Relaxed structures: Mg2ZrO4

One point defect at a time was put into Mg2ZrO4: O vacancy; Mg vacancy; Mg-on-Zr antisite. The perfect cell has 28 atoms. Its lattice was held, and the atoms relaxed.

Mg2ZrO4 (Fd-3m), relaxed in r2SCAN:
{"group": "Fd-3m", "origin": 2, "cell": {"a": 8.634}, "sites": [["Mg", "16c", 0, 0, 0], ["O", "32e", 0.0073, 0.0073, 0.2427], ["Zr", "8b", 0.125, 0.125, 0.625]]}

Mg2ZrO4 (Fd-3m), relaxed in PBEsol:
{"group": "Fd-3m", "origin": 2, "cell": {"a": 8.629}, "sites": [["Mg", "16c", 0, 0, 0], ["O", "32e", 0.0071, 0.0071, 0.2429], ["Zr", "8b", 0.125, 0.125, 0.625]]}

A neutral O vacancy in Mg2ZrO4 (Fd-3m), 28-atom cell, relaxed in r2SCAN:
27
Lattice="-4.3168 -4.3168 0 -4.3168 4.3168 0 0 0 -8.6336" pbc="T T T"
Mg -5.395 -1.078 -7.557
O -3.304 -1.013 -7.616
O -5.343 1.026 -7.609
Mg -3.238 1.078 -7.557
O -1.13 1.13 -7.49
O -3.175 3.175 -7.506
Zr -2.165 -2.152 -6.469
O -5.443 -1.149 -5.474
O -3.168 1.126 -5.474
Mg -1.068 1.068 -5.397
Mg -3.219 3.219 -5.43
O -7.597 0.99 -5.316
O -5.306 3.28 -5.316
Zr -4.343 0.026 -4.313
O -0.986 0.986 -3.309
Mg -3.233 -3.208 -3.23
O -3.197 -1.12 -3.181
Mg -1.109 -1.083 -3.23
O -5.487 1.17 -3.173
Zr -2.095 2.095 -2.104
O -3.178 -3.145 -1.147
Mg -3.25 -1.067 -1.073
O -1.172 -1.139 -1.147
Mg -5.409 1.092 -1.081
O -5.338 -0.995 -1.011
O -3.322 1.021 -1.011
Zr -0.001 0.001 -0.032

A neutral O vacancy in Mg2ZrO4 (Fd-3m), 28-atom cell, relaxed in PBEsol:
27
Lattice="-4.3144 -4.3144 0 -4.3144 4.3144 0 0 0 -8.6287" pbc="T T T"
Mg -5.394 -1.077 -7.552
O -3.3 -1.015 -7.612
O -5.34 1.026 -7.605
Mg -3.237 1.079 -7.552
O -1.131 1.131 -7.486
O -3.177 3.177 -7.505
Zr -2.163 -2.151 -6.468
O -5.44 -1.144 -5.467
O -3.171 1.125 -5.467
Mg -1.07 1.07 -5.395
Mg -3.22 3.22 -5.42
O -7.594 0.997 -5.317
O -5.311 3.28 -5.317
Zr -4.336 0.021 -4.31
O -0.995 0.995 -3.3
Mg -3.23 -3.213 -3.229
O -3.193 -1.121 -3.179
Mg -1.101 -1.084 -3.229
O -5.477 1.163 -3.174
Zr -2.098 2.098 -2.103
O -3.174 -3.151 -1.144
Mg -3.244 -1.07 -1.075
O -1.164 -1.14 -1.144
Mg -5.405 1.09 -1.081
O -5.337 -1.001 -1.015
O -3.313 1.022 -1.015
Zr -0.004 0.004 -0.03

A neutral Mg vacancy in Mg2ZrO4 (Fd-3m), 28-atom cell, spin-polarized, relaxed in r2SCAN:
{"group": "P2/m", "cell": {"a": 6.105, "b": 6.105, "c": 8.634, "beta": 90.0}, "sites": [["Mg", "1d", 0.5, 0, 0], ["Mg", "1f", 0, 0.5, 0.5], ["Mg", "1h", 0.5, 0.5, 0.5], ["Mg", "4o", 0.2462, 0.2454, 0.7487], ["O", "2m", 0.0202, 0, 0.7409], ["O", "2m", 0.4881, 0, 0.7553], ["O", "2n", 0.0135, 0.5, 0.7477], ["O", "2n", 0.4794, 0.5, 0.7344], ["O", "4o", 0.2492, 0.2696, 0.5067], ["O", "4o", 0.2888, 0.2514, 0.9876], ["Zr", "2m", 0.2488, 0, 0.3795], ["Zr", "2n", 0.2624, 0.5, 0.1343]]}

A neutral Mg vacancy in Mg2ZrO4 (Fd-3m), 28-atom cell, spin-polarized, relaxed in PBEsol:
{"group": "P2/m", "cell": {"a": 6.101, "b": 6.101, "c": 8.629, "beta": 90.0}, "sites": [["Mg", "1d", 0.5, 0, 0], ["Mg", "1f", 0, 0.5, 0.5], ["Mg", "1h", 0.5, 0.5, 0.5], ["Mg", "4o", 0.2468, 0.2478, 0.7522], ["O", "2m", 0.0237, 0, 0.7326], ["O", "2m", 0.4887, 0, 0.7548], ["O", "2n", 0.0128, 0.5, 0.7451], ["O", "2n", 0.4819, 0.5, 0.7372], ["O", "4o", 0.2508, 0.2688, 0.508], ["O", "4o", 0.2781, 0.2487, 0.989], ["Zr", "2m", 0.2511, 0, 0.3808], ["Zr", "2n", 0.2582, 0.5, 0.1294]]}

A neutral Mg-on-Zr antisite in Mg2ZrO4 (Fd-3m), 28-atom cell, spin-polarized, relaxed in r2SCAN:
{"group": "P-4m2", "cell": {"a": 6.105, "c": 8.634}, "sites": [["Mg", "1d", 0, 0, 0.5], ["Mg", "4j", 0, 0.2521, 0.8749], ["Mg", "4k", 0.2535, 0.5, 0.6262], ["O", "4j", 0, 0.2339, 0.1212], ["O", "4j", 0, 0.2724, 0.6319], ["O", "4k", 0.2347, 0.5, 0.8698], ["O", "4k", 0.2669, 0.5, 0.3827], ["Zr", "1b", 0.5, 0.5, 0], ["Zr", "2g", 0, 0.5, 0.2551]]}

A neutral Mg-on-Zr antisite in Mg2ZrO4 (Fd-3m), 28-atom cell, spin-polarized, relaxed in PBEsol:
{"group": "P-4m2", "cell": {"a": 6.101, "c": 8.629}, "sites": [["Mg", "1d", 0, 0, 0.5], ["Mg", "4j", 0, 0.2508, 0.8732], ["Mg", "4k", 0.2495, 0.5, 0.6252], ["O", "4j", 0, 0.2363, 0.1195], ["O", "4j", 0, 0.269, 0.633], ["O", "4k", 0.2355, 0.5, 0.8696], ["O", "4k", 0.2664, 0.5, 0.3823], ["Zr", "1b", 0.5, 0.5, 0], ["Zr", "2g", 0, 0.5, 0.2542]]}
